Relaxed structures: Mo3ReS8

A uniaxial stress strained Mo3ReS8 along [100]. Positive strain is tensile. Indices refer to the conventional cell of the ordered crystal (Imm2). On the hexagonal axes of the simpler crystal in which Mo and Re aren't told apart, [100] is of the type <11-20>. The atoms and the rest of the lattice relaxed, so that the only stress is the imposed one.

Mo3ReS8 (Imm2), -2.4% uniaxial strain along [100], relaxed in PBE+D3(BJ) (VASP):
{"group": "Imm2", "cell": {"a": 3.058, "b": 24.23, "c": 5.479}, "sites": [["Mo", "2a", 0, 0, 0.6862], ["Mo", "4d", 0, 0.2501, 0.3331], ["Re", "2b", 0, 0.5, 0.6472], ["S", "4d", 0, 0.063, 0.337], ["S", "4d", 0, 0.1848, 0.6638], ["S", "4d", 0, 0.3152, 0.6648], ["S", "4d", 0, 0.4319, 0.3346]]}

Mo3ReS8 (Imm2), -1.2% uniaxial strain along [100], relaxed in PBE+D3(BJ) (VASP):
{"group": "Imm2", "cell": {"a": 3.096, "b": 24.164, "c": 5.466}, "sites": [["Mo", "2a", 0, 0, 0.3147], ["Mo", "4d", 0, 0.2501, 0.6665], ["Re", "2b", 0, 0.5, 0.3524], ["S", "4d", 0, 0.063, 0.6644], ["S", "4d", 0, 0.1849, 0.3349], ["S", "4d", 0, 0.3152, 0.334], ["S", "4d", 0, 0.4322, 0.6667]]}

Mo3ReS8 (Imm2), +1.2% uniaxial strain along [100], relaxed in PBE+D3(BJ) (VASP):
{"group": "Imm2", "cell": {"a": 3.171, "b": 24.027, "c": 5.438}, "sites": [["Mo", "2a", 0, 0, 0.3173], ["Mo", "4d", 0, 0.2501, 0.6656], ["Re", "2b", 0, 0.5, 0.3511], ["S", "4d", 0, 0.0628, 0.6677], ["S", "4d", 0, 0.1849, 0.332], ["S", "4d", 0, 0.3151, 0.3313], ["S", "4d", 0, 0.4327, 0.6693]]}

Mo3ReS8 (Imm2), +2.4% uniaxial strain along [100], relaxed in PBE+D3(BJ) (VASP):
{"group": "Imm2", "cell": {"a": 3.209, "b": 23.96, "c": 5.424}, "sites": [["Mo", "2a", 0, 0, 0.3188], ["Mo", "4d", 0, 0.2501, 0.6652], ["Re", "2b", 0, 0.5, 0.3498], ["S", "4d", 0, 0.0627, 0.6695], ["S", "4d", 0, 0.1849, 0.3307], ["S", "4d", 0, 0.315, 0.33], ["S", "4d", 0, 0.4331, 0.6703]]}

Mo3ReS8 (Imm2), +2.4% uniaxial strain along [100], other dimensions held, relaxed in PBE+D3(BJ) (VASP):
{"group": "Imm2", "cell": {"a": 3.209, "b": 24.098, "c": 5.452}, "sites": [["Mo", "2a", 0, 0, 0.3184], ["Mo", "4d", 0, 0.2501, 0.6653], ["Re", "2b", 0, 0.5, 0.3499], ["S", "4d", 0, 0.0622, 0.6691], ["S", "4d", 0, 0.1853, 0.3311], ["S", "4d", 0, 0.3146, 0.3306], ["S", "4d", 0, 0.4336, 0.6698]]}
